Relaxed structures: SrPbTi2O6

In SrPbTi2O6, one Ti atom in 6 was replaced by Nb or Hf. All runs used one cell of 30 atoms, in which the atoms and the lattice relaxed.

Nb substituting for Ti in SrPbTi2O6 (I4mm), 1 in 6, relaxed in PBE (VASP):
30
Lattice="-3.9755 3.9755 0 -3.9755 -3.9755 0 3.9755 0 11.9405" pbc="T T T"
O -3.976 -1.98 0.287
O -5.956 0 0.287
Ti -3.976 0 0.289
O -1.995 0 0.287
Nb 0 0 0.285
O -3.975 1.98 0.287
Sr -1.988 -1.988 2.341
O -3.976 0 2.275
O 0 0 2.287
Pb -1.988 1.988 2.424
O -3.98 -1.989 4.266
O -5.964 -0.005 4.266
Ti -3.976 0 4.255
O -1.987 0.005 4.266
Ti 0 0 4.325
O -3.971 1.989 4.266
Pb -1.988 -1.988 6.255
O -3.976 0 6.252
O 0 0 6.262
Sr -1.988 1.988 6.257
O 0.005 -1.989 8.248
Ti -3.976 0 8.188
O -1.989 0.005 8.248
O 1.989 -0.005 8.248
O -0.005 1.989 8.248
Ti 0 0 8.262
Pb -1.988 1.988 10.088
Sr -1.988 -1.988 10.172
O -3.976 0 10.226
O 0 0 10.237

Hf substituting for Ti in SrPbTi2O6 (I4mm), 1 in 6, relaxed in PBE (VASP):
30
Lattice="-3.9564 3.9564 0 -3.9619 -3.9619 0 3.9591 0.0028 12.4562" pbc="T T T"
O -3.945 -1.927 0.118
O -5.883 0.012 0.118
O -2.035 -0.017 0.118
O -3.974 1.921 0.118
Hf 0 0 0.4
Ti -3.959 -0.003 0.459
O -3.959 -0.003 2.272
O 0 0 2.379
Sr -1.981 -1.981 2.659
Pb -1.978 1.978 2.743
O -3.981 -1.973 4.374
O -5.93 -0.025 4.374
O -1.989 0.019 4.374
O -3.937 1.968 4.374
Ti -3.959 -0.003 4.63
Ti 0 0 4.59
O -3.959 -0.003 6.431
O 0 0 6.407
Sr -1.978 1.978 6.7
Pb -1.981 -1.981 6.82
O -0.021 -1.988 8.462
O -1.988 -0.021 8.462
O 1.988 0.021 8.462
O 0.021 1.988 8.462
Ti -3.959 -0.003 8.706
Ti 0 0 8.704
O -3.959 -0.003 10.536
O 0 0 10.486
Sr -1.981 -1.981 10.785
Pb -1.978 1.978 10.92
